Crystal record: TiNbVBi (I4/mmm)

This crystal was modelled from Ti2TaBi (P4/mmm) by replacing Ta by V, then replacing 50% of the Ti by Nb in an ordered pattern.

Structure relaxed by r2SCAN in our DFT code. Relaxed separately: the hybrid HSE06 (our DFT code) and PBEsol (our DFT code).

Computing times, on virtual CPUs of a shared AMD EPYC server
Method | k-points | One run
r2SCAN (our DFT code) | 9×9×9 | 70 s on 1 CPU
r2SCAN (VASP) | 9×9×9 | not given
PBEsol (our DFT code) | 9×9×9 | 49 s on 1 CPU
OFR2 (VASP) | 9×9×9 | not given
r2SCAN+SOC (our DFT code) | 9×9×9 | 74 s on 2 CPUs
HSE06 (our DFT code) | 7×7×7 | 32 s on 8 CPUs
HSEsol+SOC (our DFT code) | 7×7×7 | 3.8 min on 16 CPUs
One run is the wall time to compute the 8-atom cell from scratch, at fixed geometry with those k-points, plus any analysis of its bands, orbitals and charges, which differs between methods.

HSE06 tends to make a metal's bands too wide and its moments too large, so a GGA is often nearer to measurement. The density of states is a broadened average over interpolated bands, and can be 20% or more from the value at the Fermi level itself.

The crystal is tetragonal (I4/mmm). Its primitive cell in JSON:
{"lattice_angstrom": [[-3.4845, 3.4845, 0.0], [-3.4845, -3.4845, 0.0], [3.4845, 0.0, 5.9854]], "species": ["Nb", "Nb", "Ti", "Ti", "V", "V", "Bi", "Bi"], "fractional": [[0.1123, 0.1123, 0.2247], [0.3877, 0.3877, 0.7753], [0.6138, 0.6138, 0.2275], [0.8862, 0.8862, 0.7725], [0.0, 0.5, 0.0], [0.5, 0.0, 0.0], [0.25, 0.75, 0.5], [0.75, 0.25, 0.5]]}

At 0 K, r2SCAN finds no imaginary vibration at the zone centre, though HSE06 finds it unstable against strain. In r2SCAN it is unstable against its elements.

Formation energy (eV/atom): r2SCAN gives 0.048, HSE06 gives −0.022, PBEsol gives 0.051
Volume per atom (Å³): r2SCAN gives 18.17, HSE06 gives 17.87, PBEsol gives 17.72
Bulk modulus (GPa): PBEsol gives 139
Density of states within 0.4 eV of E_F (states/eV per atom): r2SCAN gives 0.76, HSE06 gives 0.51, PBEsol gives 0.84

It has no band gap in r2SCAN, and the states at the Fermi level are mainly Ti d, Nb d and V d. It has none in HSE06 or HSEsol+SOC either. The machine-learned potential SevenNet-l3i5 has no result, as it relaxes the crystal to another structure.